Relaxed structures: GaAlBN3

Hydrostatic pressure was applied to GaAlBN3. The atoms and the lattice relaxed at each pressure.

GaAlBN3 (Cm), unstable to distortion according to a learned potential, relaxed in r2SCAN+D3(BJ) (VASP):
{"group": "Cm", "cell": {"a": 10.489, "b": 2.811, "c": 8.687, "beta": 119.92}, "sites": [["Al", "2a", 0.1174, 0.5, 0.3291], ["Al", "2a", 0.3352, 0.5, 0.2992], ["B", "2a", 0.185, 0, 0.7131], ["B", "2a", 0.3775, 0.5, 0.0321], ["Ga", "2a", 0.1263, 0, 0.9681], ["Ga", "2a", 0.3929, 0, 0.6432], ["N", "2a", 0.036, 0, 0.7219], ["N", "2a", 0.1471, 0.5, 0.1089], ["N", "2a", 0.2029, 0.5, 0.6233], ["N", "2a", 0.2873, 0, 0.3981], ["N", "2a", 0.3198, 0, 0.9347], ["N", "2a", 0.4723, 0.5, 0.2284]]}

GaAlBN3 (Cm), unstable to distortion according to a learned potential, relaxed in rev-vdW-DF2 (VASP):
{"group": "Cm", "cell": {"a": 10.59, "b": 2.831, "c": 8.726, "beta": 120.01}, "sites": [["Al", "2a", 0.1167, 0.5, 0.3314], ["Al", "2a", 0.3345, 0.5, 0.2985], ["B", "2a", 0.1873, 0, 0.7144], ["B", "2a", 0.3767, 0.5, 0.0304], ["Ga", "2a", 0.124, 0, 0.9685], ["Ga", "2a", 0.3962, 0, 0.6431], ["N", "2a", 0.0382, 0, 0.7222], ["N", "2a", 0.1459, 0.5, 0.1092], ["N", "2a", 0.2025, 0.5, 0.6233], ["N", "2a", 0.287, 0, 0.3983], ["N", "2a", 0.3195, 0, 0.9333], ["N", "2a", 0.4714, 0.5, 0.2273]]}

GaAlBN3 (Cm), unstable to distortion according to a learned potential, relaxed in LDA (CP2K):
{"group": "Cm", "cell": {"a": 10.452, "b": 2.8, "c": 8.649, "beta": 119.95}, "sites": [["Al", "2a", 0.1163, 0.5, 0.3307], ["Al", "2a", 0.3338, 0.5, 0.2979], ["B", "2a", 0.1884, 0, 0.7153], ["B", "2a", 0.3768, 0.5, 0.0306], ["Ga", "2a", 0.124, 0, 0.968], ["Ga", "2a", 0.3953, 0, 0.6424], ["N", "2a", 0.0384, 0, 0.7219], ["N", "2a", 0.1455, 0.5, 0.1094], ["N", "2a", 0.2047, 0.5, 0.6247], ["N", "2a", 0.2863, 0, 0.3974], ["N", "2a", 0.3195, 0, 0.9338], ["N", "2a", 0.471, 0.5, 0.2278]]}

GaAlBN3 (Cm), at 4 GPa, relaxed in r2SCAN+D3(BJ) (VASP):
{"group": "Cm", "cell": {"a": 10.407, "b": 2.798, "c": 8.62, "beta": 119.87}, "sites": [["Al", "2a", 0.1635, 0, 0.6995], ["Al", "2a", 0.3817, 0, 0.6695], ["B", "2a", 0.1217, 0, 0.9687], ["B", "2a", 0.3164, 0.5, 0.2883], ["Ga", "2a", 0.1083, 0.5, 0.3553], ["Ga", "2a", 0.3733, 0.5, 0.0315], ["N", "2a", 0.0271, 0, 0.7717], ["N", "2a", 0.1795, 0.5, 0.0669], ["N", "2a", 0.2123, 0.5, 0.6011], ["N", "2a", 0.2987, 0, 0.3788], ["N", "2a", 0.3526, 0, 0.8905], ["N", "2a", 0.4648, 0.5, 0.2784]]}

GaAlBN3 (Cm), at 4 GPa, relaxed in rev-vdW-DF2 (VASP):
{"group": "Cm", "cell": {"a": 10.496, "b": 2.817, "c": 8.657, "beta": 119.95}, "sites": [["Al", "2a", 0.1177, 0.5, 0.3323], ["Al", "2a", 0.3364, 0.5, 0.3003], ["B", "2a", 0.1855, 0, 0.7128], ["B", "2a", 0.3774, 0.5, 0.0294], ["Ga", "2a", 0.1245, 0, 0.969], ["Ga", "2a", 0.3943, 0, 0.6451], ["N", "2a", 0.037, 0, 0.722], ["N", "2a", 0.1466, 0.5, 0.1102], ["N", "2a", 0.2008, 0.5, 0.6211], ["N", "2a", 0.2875, 0, 0.3993], ["N", "2a", 0.3202, 0, 0.9316], ["N", "2a", 0.4721, 0.5, 0.2269]]}

GaAlBN3 (Cm), at 4 GPa, relaxed in LDA (CP2K):
{"group": "Cm", "cell": {"a": 10.365, "b": 2.786, "c": 8.584, "beta": 119.9}, "sites": [["Al", "2a", 0.1172, 0.5, 0.3318], ["Al", "2a", 0.3353, 0.5, 0.2994], ["B", "2a", 0.1868, 0, 0.7139], ["B", "2a", 0.3776, 0.5, 0.0298], ["Ga", "2a", 0.1245, 0, 0.9685], ["Ga", "2a", 0.3936, 0, 0.6441], ["N", "2a", 0.0374, 0, 0.7216], ["N", "2a", 0.1459, 0.5, 0.1102], ["N", "2a", 0.203, 0.5, 0.6226], ["N", "2a", 0.2867, 0, 0.3982], ["N", "2a", 0.3202, 0, 0.9322], ["N", "2a", 0.4717, 0.5, 0.2276]]}

GaAlBN3 (Cm), at 8 GPa, relaxed in r2SCAN+D3(BJ) (VASP):
{"group": "Cm", "cell": {"a": 10.323, "b": 2.786, "c": 8.551, "beta": 119.77}, "sites": [["Al", "2a", 0.161, 0, 0.6968], ["Al", "2a", 0.3808, 0, 0.669], ["B", "2a", 0.1208, 0, 0.9702], ["B", "2a", 0.3197, 0.5, 0.2909], ["Ga", "2a", 0.1106, 0.5, 0.3525], ["Ga", "2a", 0.3714, 0.5, 0.0303], ["N", "2a", 0.0263, 0, 0.7727], ["N", "2a", 0.1787, 0.5, 0.0694], ["N", "2a", 0.2113, 0.5, 0.5993], ["N", "2a", 0.3021, 0, 0.3819], ["N", "2a", 0.351, 0, 0.889], ["N", "2a", 0.4664, 0.5, 0.2779]]}

GaAlBN3 (Cm), at 8 GPa, relaxed in rev-vdW-DF2 (VASP):
{"group": "Cm", "cell": {"a": 10.408, "b": 2.803, "c": 8.593, "beta": 119.89}, "sites": [["Al", "2a", 0.1185, 0.5, 0.3327], ["Al", "2a", 0.3385, 0.5, 0.3024], ["B", "2a", 0.1833, 0, 0.711], ["B", "2a", 0.3781, 0.5, 0.0283], ["Ga", "2a", 0.1254, 0, 0.9698], ["Ga", "2a", 0.3924, 0, 0.6471], ["N", "2a", 0.0358, 0, 0.7221], ["N", "2a", 0.1476, 0.5, 0.1114], ["N", "2a", 0.1985, 0.5, 0.6188], ["N", "2a", 0.2882, 0, 0.4005], ["N", "2a", 0.3209, 0, 0.9297], ["N", "2a", 0.4728, 0.5, 0.2263]]}

GaAlBN3 (Cm), at 8 GPa, relaxed in LDA (CP2K):
{"group": "Cm", "cell": {"a": 10.284, "b": 2.774, "c": 8.524, "beta": 119.85}, "sites": [["Al", "2a", 0.163, 0, 0.6988], ["Al", "2a", 0.3821, 0, 0.6675], ["B", "2a", 0.1217, 0, 0.9712], ["B", "2a", 0.315, 0.5, 0.2876], ["Ga", "2a", 0.1079, 0.5, 0.3542], ["Ga", "2a", 0.3748, 0.5, 0.0309], ["N", "2a", 0.0277, 0, 0.7728], ["N", "2a", 0.1792, 0.5, 0.0694], ["N", "2a", 0.2128, 0.5, 0.6009], ["N", "2a", 0.299, 0, 0.3795], ["N", "2a", 0.3533, 0, 0.8887], ["N", "2a", 0.4637, 0.5, 0.2785]]}

GaAlBN3 (Cm), at 16 GPa, relaxed in r2SCAN+D3(BJ) (VASP):
{"group": "Cm", "cell": {"a": 10.154, "b": 2.767, "c": 8.394, "beta": 119.29}, "sites": [["Al", "2a", 0.1216, 0.5, 0.3308], ["Al", "2a", 0.3467, 0.5, 0.3108], ["B", "2a", 0.169, 0, 0.6995], ["B", "2a", 0.3814, 0.5, 0.0256], ["Ga", "2a", 0.1338, 0, 0.9738], ["Ga", "2a", 0.3842, 0, 0.6554], ["N", "2a", 0.0289, 0, 0.7255], ["N", "2a", 0.1559, 0.5, 0.116], ["N", "2a", 0.186, 0.5, 0.6089], ["N", "2a", 0.2925, 0, 0.4062], ["N", "2a", 0.3241, 0, 0.9237], ["N", "2a", 0.4758, 0.5, 0.2237]]}

GaAlBN3 (Cm), at 16 GPa, relaxed in rev-vdW-DF2 (VASP):
{"group": "Cm", "cell": {"a": 10.237, "b": 2.781, "c": 8.46, "beta": 119.66}, "sites": [["Al", "2a", 0.1206, 0.5, 0.3324], ["Al", "2a", 0.3451, 0.5, 0.3091], ["B", "2a", 0.1755, 0, 0.7048], ["B", "2a", 0.3795, 0.5, 0.0247], ["Ga", "2a", 0.129, 0, 0.9727], ["Ga", "2a", 0.3876, 0, 0.6533], ["N", "2a", 0.0319, 0, 0.724], ["N", "2a", 0.1526, 0.5, 0.1152], ["N", "2a", 0.1901, 0.5, 0.6119], ["N", "2a", 0.291, 0, 0.4046], ["N", "2a", 0.3226, 0, 0.9238], ["N", "2a", 0.4744, 0.5, 0.2234]]}

GaAlBN3 (Cm), at 16 GPa, relaxed in LDA (CP2K):
{"group": "Cm", "cell": {"a": 10.134, "b": 2.752, "c": 8.413, "beta": 119.74}, "sites": [["Al", "2a", 0.1195, 0.5, 0.3329], ["Al", "2a", 0.3416, 0.5, 0.3057], ["B", "2a", 0.18, 0, 0.7083], ["B", "2a", 0.3796, 0.5, 0.0263], ["Ga", "2a", 0.1277, 0, 0.9711], ["Ga", "2a", 0.3886, 0, 0.6501], ["N", "2a", 0.0336, 0, 0.7223], ["N", "2a", 0.1494, 0.5, 0.1139], ["N", "2a", 0.1954, 0.5, 0.6155], ["N", "2a", 0.289, 0, 0.4017], ["N", "2a", 0.3221, 0, 0.9264], ["N", "2a", 0.4736, 0.5, 0.2255]]}
